Computed properties of AgCaAsS4 (I-4)

This crystal was built from AgZnAsO4 (I-4) by replacing O by S, then replacing Zn by Ca.

Method
r2SCAN: meta-GGA DFT (our DFT code), gave the structure
G0W0@r2SCAN: many-body GW (VASP), at the r2SCAN geometry
PBEsol: plane-wave DFT (our DFT code), relaxed for itself

Computing times, on virtual CPUs of a shared AMD EPYC server
Method | k-points | One run
r2SCAN (our DFT code) | 7×7×7 | 98 s on 1 CPU
PBEsol (our DFT code) | 7×7×7 | 49 s on 1 CPU
mBJ (VASP) | 7×7×7 | not given
revPBE0 (VASP) | 4×4×4 | not given
HSE06 (VASP) | 4×4×4 | not given
G0W0@r2SCAN (VASP) | 4×4×4 | not given
evGW0@r2SCAN (VASP) | 3×3×3 | not given
G0W0+BSE (VASP) | 7×7×7 | not given
One run is the wall time to compute the 7-atom cell from scratch, at fixed geometry with those k-points, plus any analysis of its bands, orbitals and charges, which differs between methods. The time of a method with +BSE in its name includes its semilocal bands and screening, but not the run whose gap it borrows.

The G0W0@r2SCAN gap is rough, as its basis and k-mesh aren't fully converged. The formation energy's elemental references include the S8 molecule.

Structure
The crystal is tetragonal (I-4). Its primitive cell in extended XYZ format, in Å:
7
Lattice="-2.7719 2.7719 5.7837 2.7719 -2.7719 5.7837 2.7719 2.7719 -5.7837" pbc="T T T"
S 3.794 1.375 -1.329
S 1.375 1.75 1.329
S -1.022 1.397 4.454
S 1.397 1.022 7.113
Ca 2.772 0 2.892
As 0 0 5.784
Ag 0 0 0

Ca has 4 S at 2.73 Å; Ag has 4 S at 2.59 Å; As has 4 S at 2.18 Å.

Properties
Band gap (eV): r2SCAN gives 1.91, G0W0@r2SCAN gives 3.05, PBEsol gives 1.52
Formation energy (eV/atom): r2SCAN gives −0.691, PBEsol gives −0.565
Volume per atom (Å³): r2SCAN gives 25.39, PBEsol gives 24.24
Mean static permittivity: r2SCAN gives 8.0, PBEsol gives 9.4
Harmonic-mean electron mass (m_e): r2SCAN gives 0.373, PBEsol gives 0.309

In r2SCAN the gap is indirect; the valence edge is mainly S p and Ag d. The self-consistent evGW0@r2SCAN in the program VASP gives a band gap of 3.25 eV. Excitons were added by the Bethe-Salpeter equation (G0W0+BSE, in VASP), on r2SCAN bands moved rigidly to the gap of G0W0@r2SCAN. In tests, such excitons' binding energies lay 10 to 90% above those of published calculations. The ions are held still. In a polar crystal their screening weakens the real binding, at times severalfold if it is well under 1 eV. The equation's k-mesh and limited bands can put its refractive index 5% off, or 10% near the absorption edge. Too narrow a borrowed gap puts the excitons too low by as much, and an index too high. In G0W0+BSE, the lowest direct exciton's binding energy is 0.59 eV, the lowest bright exciton's energy is 2.92 eV and the mean refractive index at 589 nm is 2.53. The binding energy counts from the smallest direct gap, and that exciton is dark or weak.

Stability
At 0 K, r2SCAN finds no imaginary vibration at the zone centre, though PBEsol finds almost no stiffness against one strain.